TaPt2SSe5 (Cm)

The starting structure is that of PtSe2 (P-3m1), with 1/3 of the Pt replaced by Ta and 1/6 of the Se replaced by S in one ordered arrangement.

Method
r2SCAN+D3(BJ): meta-GGA DFT (our DFT code), gave the structure
HSE06+D3(BJ): hybrid DFT (our DFT code), at the r2SCAN+D3(BJ) geometry
rVV10: plane-wave DFT (our DFT code), relaxed for itself

Computing times, on virtual CPUs of a shared AMD EPYC server
Method | k-points | One run
r2SCAN+D3(BJ) (our DFT code) | 9×6×9 | 3.1 min on 2 CPUs
r2SCAN+D3(BJ) (VASP) | 9×6×9 | not given
rVV10 (our DFT code) | 9×6×9 | 96 s on 2 CPUs
r2SCAN+D3(BJ) (our DFT code, second run) | 9×6×9 | 1.9 min on 2 CPUs
HSE06+D3(BJ) (our DFT code) | 9×6×9 | 1.7 min on 16 CPUs
One run is the wall time to compute the 9-atom cell from scratch, at fixed geometry with those k-points, plus any analysis of its bands, orbitals and charges, which differs between methods.

The formation energy's elemental references include the S8 molecule. HSE06+D3(BJ) tends to make a metal's bands too wide and its moments too large, so a GGA is often nearer to measurement. The density of states is a broadened average over interpolated bands, and can be 20% or more from the value at the Fermi level itself. The k-mesh alone can make changes of about 3% in the density of states, so its trend here is hardly resolved.

Properties
Formation energy (eV/atom): r2SCAN+D3(BJ) gives −0.538, rVV10 gives −0.427
Volume per atom (Å³): r2SCAN+D3(BJ) gives 21.85, rVV10 gives 22.67
Density of states at E_F (states/eV per atom): r2SCAN+D3(BJ) gives 0.43, HSE06+D3(BJ) gives 0.30, rVV10 gives 0.51

It has no band gap in r2SCAN+D3(BJ), and the states at the Fermi level are mainly Se p, Pt d and Ta d. It has none in HSE06+D3(BJ) either.

Structure
Monoclinic, Cm (No. 8), with a = 18.374 Å, b = 3.600 Å, c = 5.950 Å, β = 91.7°
S 2a (0.5504, 0, 0.799)
Se 2a (0.1078, 0, 0.237), 2a (0.7819, 0, 0.225), 2a (0.2180, 0, 0.773), 2a (0.4501, 0, 0.272), 2a (0.8862, 0, 0.702)
Ta 2a (0.3506, 0, 0.987)
Pt 2a (0.9914, 0, 0.999), 2a (0.6635, 0, 0.007)